Relaxed structures: VPtSe2Te2

In VPtSe2Te2, one Se atom in 8 (next to 2 Pt and 1 V) was replaced by N, P or As. All runs used one cell of 24 atoms, in which the atoms and the lattice relaxed.

N substituting for Se (next to 2 Pt and 1 V) in VPtSe2Te2 (Pm), 1 in 8, spin-polarized, relaxed in PBE+D3(BJ):
24
Lattice="-5.692 0 5.9741 5.8675 0 6.1348 -5.7797 7.3932 -0.0804" pbc="T T T"
Pt -5.706 7.318 0.046
Te -1.477 1.848 1.077
Se -4.014 3.638 1.973
Se 1.545 0.079 2.253
V -5.564 5.426 2.526
V 0.423 1.848 3.78
Te -7.213 7.309 3.871
Te -1.433 3.781 3.951
Se -4.41 5.605 4.839
Se -4.458 1.848 4.895
N 1.244 1.848 5.262
Pt -5.618 3.772 6.1
Pt 0.145 0.079 6.182
Pt 0.145 3.618 6.182
Te -1.62 5.471 6.944
Te -7.4 5.618 6.863
Te -1.722 1.848 7.04
Se 1.854 0.059 8.108
Se -4.147 3.618 8.227
V -5.476 5.664 8.581
V 0.23 1.848 8.707
Te -1.281 0.014 10.034
Te -1.281 3.683 10.034
Se -4.323 5.484 10.893

P substituting for Se (next to 2 Pt and 1 V) in VPtSe2Te2 (Pm), 1 in 8, spin-polarized, relaxed in PBE+D3(BJ):
24
Lattice="-5.7611 0 6.09 5.788 0 6.1048 -5.7746 7.4414 -0.0074" pbc="T T T"
Pt -5.708 7.428 0.215
Te -1.741 1.86 0.956
Se -4.074 3.713 2.222
Se 1.709 0.012 2.25
V 0.136 1.86 2.704
V -5.627 5.6 2.715
Te -1.36 0.031 4.031
Te -1.36 3.69 4.031
Se -4.519 1.86 5.049
P 1.044 1.86 5.028
Se -4.495 5.599 5.044
Pt 0.103 0.043 6.307
Pt -5.694 3.735 6.313
Pt 0.103 3.678 6.307
Te -1.718 1.86 7.093
Te -7.493 5.579 7.1
Te -1.719 5.583 7.108
Se 1.714 0.008 8.327
Se -4.052 3.708 8.34
V 0.166 1.86 8.816
V -5.613 5.562 8.813
Te -1.379 3.733 10.127
Te -7.154 7.429 10.12
Se -4.482 5.563 11.141

As substituting for Se (next to 2 Pt and 1 V) in VPtSe2Te2 (Pm), 1 in 8, spin-polarized, relaxed in PBE+D3(BJ):
24
Lattice="-5.7512 0 6.0974 5.7922 0 6.1267 -5.7717 7.4618 -0.0146" pbc="T T T"
Pt -5.727 7.457 0.199
Te -1.761 1.865 0.964
Se 1.702 0.009 2.23
Se -4.08 3.732 2.242
V 0.14 1.865 2.657
V -5.636 5.621 2.713
Te -1.324 0.05 4.053
Te -1.324 3.68 4.053
As 1.219 1.865 5.037
Se -4.523 1.865 5.052
Se -4.5 5.6 5.053
Pt -5.706 3.736 6.311
Pt 0.107 0 6.356
Pt 0.107 3.731 6.356
Te -1.684 1.865 7.094
Te -7.501 5.58 7.115
Te -1.73 5.613 7.13
Se -4.049 3.722 8.327
Se -4.06 7.461 8.354
V 0.172 1.865 8.841
V -5.616 5.571 8.825
Te -1.381 3.746 10.145
Te -7.153 7.447 10.13
Se -4.48 5.593 11.165
